Relaxed structures: Pt2Sn3

The amount of Sc in Pt2Sn3 was varied, by putting it in place of one Sn atom (10-fold site) in cells of 40 and 10 atoms. In each cell the atoms and the lattice relaxed.

Pt2Sn3 (P63/mmc), relaxed in r2SCAN+D3(BJ)+SOC:
{"group": "P6_3/mmc", "cell": {"a": 4.343, "c": 12.978}, "sites": [["Pt", "4f", "1/3", "2/3", 0.143], ["Sn", "2b", 0, 0, 0.25], ["Sn", "4f", "1/3", "2/3", 0.5712]]}

Sc substituting for Sn (10-fold site) in Pt2Sn3 (P63/mmc), 4.17% Sc, relaxed in r2SCAN:
{"group": "P3m1", "cell": {"a": 8.734, "c": 13.042}, "sites": [["Pt", "1a", 0, 0, 0.1447], ["Pt", "1a", 0, 0, 0.361], ["Pt", "1c", "2/3", "1/3", 0.641], ["Pt", "1c", "2/3", "1/3", 0.8533], ["Pt", "3d", 0.0032, 0.5016, 0.3564], ["Pt", "3d", 0.1664, 0.3327, 0.8571], ["Pt", "3d", 0.1668, 0.3336, 0.6426], ["Pt", "3d", 0.5002, 0.0003, 0.142], ["Sc", "1a", 0, 0, 0.5779], ["Sn", "1a", 0, 0, 0.9292], ["Sn", "1b", "1/3", "2/3", 0.2525], ["Sn", "1b", "1/3", "2/3", 0.7598], ["Sn", "1c", "2/3", "1/3", 0.0707], ["Sn", "1c", "2/3", "1/3", 0.4266], ["Sn", "3d", 0.1649, 0.3299, 0.4308], ["Sn", "3d", 0.1663, 0.3326, 0.0709], ["Sn", "3d", 0.3319, 0.1659, 0.7458], ["Sn", "3d", 0.3324, 0.1662, 0.2511], ["Sn", "3d", 0.5003, 0.0005, 0.5699], ["Sn", "3d", 0.5012, 0.0023, 0.9279]]}

Sc substituting for Sn (10-fold site) in Pt2Sn3 (P63/mmc), 4.17% Sc, relaxed in PBEsol:
{"group": "P3m1", "cell": {"a": 8.703, "c": 12.979}, "sites": [["Pt", "1a", 0, 0, 0.1452], ["Pt", "1a", 0, 0, 0.3602], ["Pt", "1c", "2/3", "1/3", 0.6418], ["Pt", "1c", "2/3", "1/3", 0.8529], ["Pt", "3d", 0.0036, 0.5018, 0.3559], ["Pt", "3d", 0.1663, 0.3326, 0.6432], ["Pt", "3d", 0.1664, 0.3327, 0.8564], ["Pt", "3d", 0.5003, 0.0005, 0.1428], ["Sc", "1a", 0, 0, 0.5778], ["Sn", "1a", 0, 0, 0.929], ["Sn", "1b", "1/3", "2/3", 0.2522], ["Sn", "1b", "1/3", "2/3", 0.7583], ["Sn", "1c", "2/3", "1/3", 0.0707], ["Sn", "1c", "2/3", "1/3", 0.4264], ["Sn", "3d", 0.1648, 0.3295, 0.4308], ["Sn", "3d", 0.1664, 0.3328, 0.071], ["Sn", "3d", 0.3317, 0.1659, 0.746], ["Sn", "3d", 0.3325, 0.1663, 0.2511], ["Sn", "3d", 0.5002, 0.0005, 0.5702], ["Sn", "3d", 0.501, 0.002, 0.9277]]}

Sc substituting for Sn (10-fold site) in Pt2Sn3 (P63/mmc), 4.17% Sc, relaxed in r2SCAN+D3(BJ)+SOC:
{"group": "P3m1", "cell": {"a": 8.683, "c": 12.954}, "sites": [["Pt", "1a", 0, 0, 0.1445], ["Pt", "1a", 0, 0, 0.3602], ["Pt", "1c", "2/3", "1/3", 0.641], ["Pt", "1c", "2/3", "1/3", 0.8533], ["Pt", "3d", 0.003, 0.5015, 0.3565], ["Pt", "3d", 0.1664, 0.3327, 0.8569], ["Pt", "3d", 0.1672, 0.3344, 0.6429], ["Pt", "3d", 0.5001, 0.0002, 0.1424], ["Sc", "1a", 0, 0, 0.5779], ["Sn", "1a", 0, 0, 0.9292], ["Sn", "1b", "1/3", "2/3", 0.2522], ["Sn", "1b", "1/3", "2/3", 0.7592], ["Sn", "1c", "2/3", "1/3", 0.0706], ["Sn", "1c", "2/3", "1/3", 0.4268], ["Sn", "3d", 0.1648, 0.3295, 0.431], ["Sn", "3d", 0.1664, 0.3327, 0.0708], ["Sn", "3d", 0.3318, 0.1659, 0.7457], ["Sn", "3d", 0.3324, 0.1662, 0.251], ["Sn", "3d", 0.5001, 0.0003, 0.5699], ["Sn", "3d", 0.5011, 0.0023, 0.928]]}

Sc substituting for Sn (10-fold site) in Pt2Sn3 (P63/mmc), 4.17% Sc, relaxed in HSE12s:
{"group": "P3m1", "cell": {"a": 8.694, "c": 12.995}, "sites": [["Pt", "1a", 0, 0, 0.1447], ["Pt", "1a", 0, 0, 0.361], ["Pt", "1c", "2/3", "1/3", 0.6408], ["Pt", "1c", "2/3", "1/3", 0.8534], ["Pt", "3d", 0.0001, 0.5001, 0.1418], ["Pt", "3d", 0.003, 0.5015, 0.3562], ["Pt", "3d", 0.1661, 0.3323, 0.857], ["Pt", "3d", 0.1674, 0.3348, 0.6426], ["Sc", "1a", 0, 0, 0.5786], ["Sn", "1a", 0, 0, 0.9295], ["Sn", "1b", "1/3", "2/3", 0.2523], ["Sn", "1b", "1/3", "2/3", 0.761], ["Sn", "1c", "2/3", "1/3", 0.0708], ["Sn", "1c", "2/3", "1/3", 0.4267], ["Sn", "3d", 0.1651, 0.3302, 0.4307], ["Sn", "3d", 0.1662, 0.3323, 0.0705], ["Sn", "3d", 0.3322, 0.1661, 0.2512], ["Sn", "3d", 0.333, 0.1665, 0.7462], ["Sn", "3d", 0.5003, 0.0007, 0.5694], ["Sn", "3d", 0.5012, 0.0024, 0.9282]]}

Sc substituting for Sn (10-fold site) in Pt2Sn3 (P63/mmc), 4.17% Sc, relaxed in HSE06:
{"group": "P3m1", "cell": {"a": 8.709, "c": 13.012}, "sites": [["Pt", "1a", 0, 0, 0.1449], ["Pt", "1a", 0, 0, 0.3609], ["Pt", "1c", "2/3", "1/3", 0.6409], ["Pt", "1c", "2/3", "1/3", 0.8533], ["Pt", "3d", 0.0001, 0.5, 0.1419], ["Pt", "3d", 0.0031, 0.5015, 0.3562], ["Pt", "3d", 0.1661, 0.3323, 0.8569], ["Pt", "3d", 0.1672, 0.3345, 0.6426], ["Sc", "1a", 0, 0, 0.5785], ["Sn", "1a", 0, 0, 0.9294], ["Sn", "1b", "1/3", "2/3", 0.2523], ["Sn", "1b", "1/3", "2/3", 0.7606], ["Sn", "1c", "2/3", "1/3", 0.0708], ["Sn", "1c", "2/3", "1/3", 0.4266], ["Sn", "3d", 0.165, 0.3301, 0.4307], ["Sn", "3d", 0.1662, 0.3323, 0.0706], ["Sn", "3d", 0.3323, 0.1661, 0.2513], ["Sn", "3d", 0.3328, 0.1664, 0.7461], ["Sn", "3d", 0.5003, 0.0007, 0.5695], ["Sn", "3d", 0.5012, 0.0024, 0.928]]}

Sc substituting for Sn (10-fold site) in Pt2Sn3 (P63/mmc), 16.7% Sc, relaxed in r2SCAN:
10
Lattice="4.3522 0 0 -2.1761 3.7692 0 0 0 13.0019" pbc="T T T"
Sn 2.176 1.256 0.901
Pt 0 2.513 1.843
Sn 0 0 3.305
Pt 0 2.513 4.664
Sn 2.176 1.256 5.636
Sc 0 2.513 7.477
Pt 2.176 1.256 8.354
Sn 0 0 9.702
Pt 2.176 1.256 11.097
Sn 0 2.513 12.031

Sc substituting for Sn (10-fold site) in Pt2Sn3 (P63/mmc), 16.7% Sc, relaxed in PBEsol:
10
Lattice="4.3345 0 0 -2.1673 3.7538 0 0 0 12.9276" pbc="T T T"
Sn 2.167 1.251 0.9
Pt 0 2.503 1.843
Sn 0 0 3.286
Pt 0 2.503 4.634
Sn 2.167 1.251 5.606
Sc 0 2.503 7.434
Pt 2.167 1.251 8.308
Sn 0 0 9.639
Pt 2.167 1.251 11.028
Sn 0 2.503 11.96

Sc substituting for Sn (10-fold site) in Pt2Sn3 (P63/mmc), 16.7% Sc, relaxed in r2SCAN+D3(BJ)+SOC:
10
Lattice="4.3278 0 0 -2.1639 3.748 0 0 0 12.9195" pbc="T T T"
Sn 2.164 1.249 0.893
Pt 0 2.499 1.835
Sn 0 0 3.283
Pt 0 2.499 4.627
Sn 2.164 1.249 5.607
Sc 0 2.499 7.43
Pt 2.164 1.249 8.306
Sn 0 0 9.632
Pt 2.164 1.249 11.027
Sn 0 2.499 11.957

Sc substituting for Sn (10-fold site) in Pt2Sn3 (P63/mmc), 16.7% Sc, relaxed in HSE12s:
10
Lattice="4.3364 0 0 -2.1682 3.7555 0 0 0 12.9617" pbc="T T T"
Sn 2.168 1.252 0.895
Pt 0 2.504 1.828
Sn 0 0 3.297
Pt 0 2.504 4.641
Sn 2.168 1.252 5.609
Sc 0 2.504 7.452
Pt 2.168 1.252 8.325
Sn 0 0 9.7
Pt 2.168 1.252 11.064
Sn 0 2.504 11.997

Sc substituting for Sn (10-fold site) in Pt2Sn3 (P63/mmc), 16.7% Sc, relaxed in HSE06:
10
Lattice="4.3426 0 0 -2.1713 3.7608 0 0 0 12.9753" pbc="T T T"
Sn 2.171 1.254 0.897
Pt 0 2.507 1.834
Sn 0 0 3.3
Pt 0 2.507 4.646
Sn 2.171 1.254 5.618
Sc 0 2.507 7.461
Pt 2.171 1.254 8.335
Sn 0 0 9.705
Pt 2.171 1.254 11.073
Sn 0 2.507 12.008
